SrPtF6 (Fm-3m)

This crystal was derived from SrPdF6 (Fm-3m) by replacing Pd by Pt.

How was it computed?
The geometry is from HSE06 (VASP, 520 eV cutoff) under symmetry constraints. Values from r2SCAN (VASP) and the machine-learned potential PET-MAD-S 1.6 follow a separate relaxation.

Computing times, on virtual CPUs of a shared Intel Xeon server
Method | k-points | One run
HSE06 (VASP) | 3×3×3 | not given
r2SCAN (VASP) | 5×5×5 | not given
rSCAN (GPAW) | 5×5×5 | 2.8 min on 2 CPUs
CAM-B3LYP (VASP) | 3×3×3 | not given
PET-MAD-S 1.6 | n/a | under 1 s on 1 CPU
One run is the wall time to compute the 8-atom cell from scratch, at fixed geometry with those k-points, plus any analysis of its bands, orbitals and charges, which differs between methods. Semilocal runs correct the energies, forces and stresses of HSE06 (VASP) and CAM-B3LYP (VASP) for a coarse k-mesh, and a single run's time leaves them out.

Spin-orbit coupling is left out of the properties listed below, though the crystal holds Pt. The HSE06 k-mesh is coarse, which can put its gap about 0.05 eV off.

Where are the atoms?
The crystal is cubic (Fm-3m). Its primitive cell in JSON:
{"lattice_angstrom": [[0.0, 4.3383, 4.3383], [4.3383, 0.0, 4.3383], [4.3383, 4.3383, 0.0]], "species": ["F", "F", "F", "F", "F", "F", "Sr", "Pt"], "fractional": [[0.7228, 0.2772, 0.2772], [0.2772, 0.7228, 0.7228], [0.2772, 0.7228, 0.2772], [0.7228, 0.2772, 0.7228], [0.2772, 0.2772, 0.7228], [0.7228, 0.7228, 0.2772], [0.0, 0.0, 0.0], [0.5, 0.5, 0.5]]}

What does the calculation predict?
Property | Method and value
Band gap (eV) | HSE06 gives 4.92, r2SCAN gives 3.08
Formation energy (eV/atom) | HSE06 gives −2.507, r2SCAN gives −2.570
Volume per atom (Å³) | HSE06 gives 20.41, r2SCAN gives 20.42, PET-MAD-S 1.6 gives 20.45
Bulk modulus (GPa) | HSE06 gives 51, r2SCAN gives 54, PET-MAD-S 1.6 gives 51

CAM-B3LYP typically makes a semiconductor's gap 2.5 eV too wide. The hybrid CAM-B3LYP in the program VASP disagrees on the band gap, giving 8.36 eV.

What is known of its stability?
At 0 K, PBEsol in the program GPAW finds it unstable, with imaginary vibration at the zone centre (down to 38i cm⁻¹).